Crystal record: Cs3Rb3O2Br2 (Fmmm)

Cs3Rb3O2Br2 was built from Rb3OBr (Pm-3m) by replacing 50% of the Rb by Cs in an ordered pattern.

Method
The geometry is from PBE (VASP, 520 eV cutoff) under symmetry constraints. Single-point runs followed with the hybrid HSEsol (VASP). Values from the machine-learned potential MACE-MPA-0 follow a separate relaxation.

Computing times, on virtual CPUs of a shared server
Method | k-points | One run
PBE (VASP) | 4×4×4 | 5.2 min on 1 CPU
HSEsol (VASP) | 2×2×2 | 8.6 min on 2 CPUs
MACE-MPA-0 | n/a | under 1 s on 1 CPU
One run is the wall time to compute the 10-atom cell from scratch, at fixed geometry with those k-points, plus any analysis of its bands, orbitals and charges, which differs between methods.

A machine-learned potential finds that this structure, once disturbed, distorts and gains at least 12 meV per atom. The formation energy's elemental references include the Br2 molecule.

Structure
The crystal is orthorhombic (Fmmm). Its primitive cell in POSCAR format:
Cs3Rb3O2Br2
1.0
5.5805 0 5.7421
0 5.8966 5.7421
-5.5805 0 5.7421
O Br Cs Rb
2 2 3 3
Direct
0.2552 0.5 0.7552
0.7448 0.5 0.2448
0 0 0
0.5 0 0.5
0.5 0 0
0 0 0.5
0 0.5 0.5
0.5 0.5 0
0 0.5 0
0.5 0.5 0.5

Cs has 4 Br at 4.00 to 4.06 and 2 O at 2.93 to 2.95 Å; Rb has 4 Br at 4.06 to 4.12 and 2 O at 2.79 to 2.81 Å.

Properties
Method | Band gap (eV) | Formation energy (eV/atom) | Volume per atom (Å³) | Bulk modulus (GPa)
PBE | 0.26 | −1.296 | 37.79 | n/a
HSEsol | 1.32 | n/a | n/a | n/a
MACE-MPA-0 | n/a | −1.364 | 37.08 | 19

The PBE gap is so narrow that the bands may be crossed or inverted.

Stability
At 0 K, MACE-MPA-0 finds it unstable, with imaginary vibration at the zone centre (down to 26i cm⁻¹).